Relaxed structures: BaLaCuBO5

In BaLaCuBO5, one Cu atom in 4 was replaced by Ag or In. All runs used one cell of 36 atoms, in which the atoms and the lattice relaxed.

BaLaCuBO5 (P4bm), relaxed in PBEsol (Quantum ESPRESSO):
{"group": "P4bm", "cell": {"a": 5.523, "c": 7.514}, "sites": [["B", "2b", 0, 0.5, 0.2583], ["Ba", "2a", 0, 0, 0.4931], ["Cu", "2b", 0, 0.5, 0.7571], ["La", "2a", 0, 0, 0.988], ["O", "2b", 0, 0.5, 0.4433], ["O", "4c", 0.1561, 0.3439, 0.1708], ["O", "4c", 0.2484, 0.7484, 0.7768]]}

Ag substituting for Cu in BaLaCuBO5 (P4bm), 1 in 4, relaxed in PBEsol (Quantum ESPRESSO):
36
Lattice="-5.5807 5.5807 0 -5.5765 -5.5765 0 5.5786 -0.0021 7.5326" pbc="T T T"
O -6.439 -3.649 1.247
O -4.716 -1.926 1.247
O -7.503 -0.861 1.269
O -1.924 -0.864 1.294
O -9.232 0.868 1.269
O -3.654 0.866 1.294
O -6.443 1.928 1.266
O -4.716 3.655 1.266
B -5.578 -2.787 1.91
B -8.368 0.003 1.928
B -5.58 2.791 1.923
B -2.789 0.001 1.95
O -5.578 -2.787 3.292
O -8.368 0.003 3.316
O -2.789 0.001 3.34
O -5.58 2.791 3.316
Ba -2.766 -2.79 3.719
Ba -5.581 0.024 3.719
Ba 0.002 -0.022 3.719
Ba -2.812 2.792 3.719
Cu 0.001 -2.789 5.72
Cu -2.789 0.001 5.73
Cu 2.789 -0.001 5.729
Ag -0.001 2.789 5.749
O -1.395 -4.185 5.845
O 1.397 -1.394 5.845
O -1.373 -1.415 5.852
O -4.095 -1.305 5.904
O -1.484 1.307 5.904
O 1.473 1.316 5.875
O -4.205 1.417 5.852
O -1.475 4.263 5.875
La -2.77 -2.791 7.449
La -5.581 0.02 7.449
La 0.003 -0.018 7.449
La -2.808 2.793 7.449

In substituting for Cu in BaLaCuBO5 (P4bm), 1 in 4, relaxed in PBEsol (Quantum ESPRESSO):
36
Lattice="-5.6253 5.6253 0 -5.6224 -5.6224 0 5.6239 -0.0014 7.4537" pbc="T T T"
O -6.485 1.953 1.152
O -4.764 3.674 1.152
O -7.568 -0.865 1.267
O -1.943 -0.868 1.281
O -9.303 0.87 1.267
O -3.681 0.869 1.281
O -6.488 -3.675 1.353
O -4.759 -1.946 1.353
B -5.625 2.813 1.811
B -8.436 0.002 1.923
B -2.812 0.001 1.934
B -5.623 -2.811 1.988
O -5.625 2.813 3.204
O -8.436 0.002 3.309
O -2.812 0.001 3.321
O -5.623 -2.811 3.395
Ba -2.705 -2.798 3.669
Ba -0.013 -0.106 3.669
Ba -5.611 0.108 3.669
Ba -2.919 2.799 3.669
In -0.001 2.812 5.548
Cu 0.001 -2.812 5.74
Cu -2.812 0.001 5.676
Cu 2.812 -0.001 5.691
O -1.389 -4.202 5.801
O -1.365 -1.447 5.789
O 1.391 -1.422 5.801
O -4.162 -1.349 5.785
O -4.259 1.448 5.789
O -1.462 1.351 5.785
O 1.441 1.37 5.833
O -1.443 4.254 5.833
La -2.746 -2.809 7.354
La -0.002 -0.065 7.354
La -5.622 0.066 7.354
La -2.878 2.811 7.354
